Magnetic moments of Sm3Co4Sn2As2 (Immm)

The starting structure is that of Er3Cu4Sn4 (C2/m), with Er replaced by Sm, Cu replaced by Co, and the Sn on one of its sites replaced by As.

Method
VASP relaxed the atoms and the lattice in PBE, with PBE PAW potentials (Co, As, Sn_d, Sm_3), a 520 eV cutoff, Gaussian smearing of 0.1 eV and 6×6×6 k-points along the computed cell's own vectors. The spins are collinear and spin–orbit coupling is left out, so no moment has an orbital part. An atom's moment is the part within a sphere round it, so the atoms' moments needn't add up to the cell's. In a test, such moments on V to Ni lay typically 0.2 to 0.4 μB from measured ordered moments. In a test, a search of spin orders like the one below ended with antiparallel spins for three in four known antiferromagnets, and with parallel ones for seven in eight ferromagnets.

Computing times, on virtual CPUs of a shared Intel Xeon server
Method | k-points | Work | Runs | Total CPU time
PBE (VASP) | 6×6×6 | 1 cell of 11 atoms, relaxed | 6 | 9.4 h
A total includes any relaxation, mostly from another method's geometry, and further runs for band edges, spin states, other properties or references, whose cells and meshes can differ.

The 4f electrons of Sm are frozen in the core, as in Sm³⁺, so no computed moment includes theirs. By Hund's rules the free ion has 0.71 μB, from spin and orbit together, and a crystal's field can lower that. The PBE formation energy is against the pure elements, each relaxed by the same method, and has no fitted corrections. In a test on known compounds, such values lay typically 0.05 eV per atom from measured enthalpies, and over 0.18 in one case of ten. It doesn't show whether the crystal is stable against other compounds.

Structure
The crystal is orthorhombic (Immm). Its 11-atom cell in POSCAR format:
Sm3Co4Sn2As2
1.0
0 4.3351 0
-2.9023 0 6.1969
7.7962 -2.1676 -0.1268
Co As Sn Sm
4 2 2 3
Direct
0.6626 0.9787 0.3253
0.3374 0.0213 0.6747
0.6626 0.3465 0.3253
0.3374 0.6535 0.6747
0.5 0.7038 0
0.5 0.2962 0
0.7797 0.7797 0.5594
0.2203 0.2203 0.4406
0 0 0
0.8745 0.3745 0.749
0.1255 0.6255 0.251

Spin moments in μB, without the 4f electrons of Sm, in the same order of atoms:
PBE: 0.82 0.82 0.82 0.82 0.00 0.00 −0.01 −0.01 −0.04 −0.04 −0.04

Results
Net spin moment of the 11-atom cell, without the 4f electrons of Sm: PBE gives 3.05 μB
Formation energy: PBE gives −0.557 eV/atom
Volume: PBE gives 18.89 Å³ per atom

In PBE the state given has parallel spins, and no gap or one of under 0.1 eV. Its spins started with sizes of 2.5 μB on Co. The crystal was first relaxed from a start with parallel spins, and two other patterns of signs were then tried at that geometry. The first state is the one given. The nearest other had antiparallel spins that cancel, and lay 3 meV per atom of Co above it. So small a difference leaves the true order open. The relaxation kept the symmetry of the atoms and their starting spins. Any distortions of under 0.02 Å were then averaged out. The crystal started in the space group C2/m and ended in Immm.